Relaxed structures: TaMo2Si2C5

In TaMo2Si2C5, every Ta atom was replaced by Ti or Hf. Each began in the structure of TaMo2Si2C5, and the atoms and the lattice relaxed within its symmetry.

TaMo2Si2C5 (P3m1), unstable to distortion according to a learned potential, relaxed in r2SCAN (VASP):
{"group": "P3m1", "cell": {"a": 3.16, "c": 13.877}, "sites": [["C", "1a", 0, 0, 0.5254], ["C", "1a", 0, 0, 0.9528], ["C", "1b", "1/3", "2/3", 0.167], ["C", "1b", "1/3", "2/3", 0.7422], ["C", "1c", "2/3", "1/3", 0.3465], ["Mo", "1a", 0, 0, 0.8097], ["Mo", "1b", "1/3", "2/3", 0.0141], ["Si", "1a", 0, 0, 0.3888], ["Si", "1c", "2/3", "1/3", 0.2077], ["Ta", "1b", "1/3", "2/3", 0.5958]]}

TaMo2Si2C5 (P3m1), unstable to distortion according to a learned potential, relaxed in PBEsol (VASP):
{"group": "P3m1", "cell": {"a": 3.142, "c": 13.86}, "sites": [["C", "1a", 0, 0, 0.5253], ["C", "1a", 0, 0, 0.9528], ["C", "1b", "1/3", "2/3", 0.1659], ["C", "1b", "1/3", "2/3", 0.7429], ["C", "1c", "2/3", "1/3", 0.3461], ["Mo", "1a", 0, 0, 0.8102], ["Mo", "1b", "1/3", "2/3", 0.0144], ["Si", "1a", 0, 0, 0.3885], ["Si", "1c", "2/3", "1/3", 0.2072], ["Ta", "1b", "1/3", "2/3", 0.5967]]}

TaMo2Si2C5 (P3m1), unstable to distortion according to a learned potential, relaxed in OFR2 (VASP):
{"group": "P3m1", "cell": {"a": 3.155, "c": 13.908}, "sites": [["C", "1a", 0, 0, 0.5254], ["C", "1a", 0, 0, 0.9526], ["C", "1b", "1/3", "2/3", 0.1663], ["C", "1b", "1/3", "2/3", 0.7424], ["C", "1c", "2/3", "1/3", 0.3464], ["Mo", "1a", 0, 0, 0.8099], ["Mo", "1b", "1/3", "2/3", 0.0143], ["Si", "1a", 0, 0, 0.3889], ["Si", "1c", "2/3", "1/3", 0.2076], ["Ta", "1b", "1/3", "2/3", 0.5963]]}

TiMo2Si2C5 (P3m1), relaxed in PBEsol (VASP):
{"group": "P3m1", "cell": {"a": 3.145, "c": 13.651}, "sites": [["C", "1a", 0, 0, 0.5307], ["C", "1a", 0, 0, 0.9519], ["C", "1b", "1/3", "2/3", 0.1647], ["C", "1b", "1/3", "2/3", 0.7416], ["C", "1c", "2/3", "1/3", 0.3477], ["Mo", "1a", 0, 0, 0.8077], ["Mo", "1b", "1/3", "2/3", 0.012], ["Si", "1a", 0, 0, 0.3931], ["Si", "1c", "2/3", "1/3", 0.2086], ["Ti", "1b", "1/3", "2/3", 0.5919]]}

TiMo2Si2C5 (P3m1), relaxed in OFR2 (VASP):
{"group": "P3m1", "cell": {"a": 3.16, "c": 13.687}, "sites": [["C", "1a", 0, 0, 0.5309], ["C", "1a", 0, 0, 0.9518], ["C", "1b", "1/3", "2/3", 0.165], ["C", "1b", "1/3", "2/3", 0.7413], ["C", "1c", "2/3", "1/3", 0.348], ["Mo", "1a", 0, 0, 0.8074], ["Mo", "1b", "1/3", "2/3", 0.0117], ["Si", "1a", 0, 0, 0.3934], ["Si", "1c", "2/3", "1/3", 0.2089], ["Ti", "1b", "1/3", "2/3", 0.5915]]}

HfMo2Si2C5 (P3m1), relaxed in PBEsol (VASP):
{"group": "P3m1", "cell": {"a": 3.33, "c": 12.802}, "sites": [["C", "1a", 0, 0, 0.5335], ["C", "1a", 0, 0, 0.9833], ["C", "1b", "1/3", "2/3", 0.1472], ["C", "1b", "1/3", "2/3", 0.7754], ["C", "1c", "2/3", "1/3", 0.3399], ["Hf", "1b", "1/3", "2/3", 0.6012], ["Mo", "1a", 0, 0, 0.8175], ["Mo", "1b", "1/3", "2/3", 0.9759], ["Si", "1a", 0, 0, 0.3856], ["Si", "1c", "2/3", "1/3", 0.1905]]}

HfMo2Si2C5 (P3m1), relaxed in OFR2 (VASP):
{"group": "P3m1", "cell": {"a": 3.342, "c": 12.856}, "sites": [["C", "1a", 0, 0, 0.5337], ["C", "1a", 0, 0, 0.9835], ["C", "1b", "1/3", "2/3", 0.1475], ["C", "1b", "1/3", "2/3", 0.7741], ["C", "1c", "2/3", "1/3", 0.3401], ["Hf", "1b", "1/3", "2/3", 0.6006], ["Mo", "1a", 0, 0, 0.8175], ["Mo", "1b", "1/3", "2/3", 0.9758], ["Si", "1a", 0, 0, 0.3861], ["Si", "1c", "2/3", "1/3", 0.1911]]}
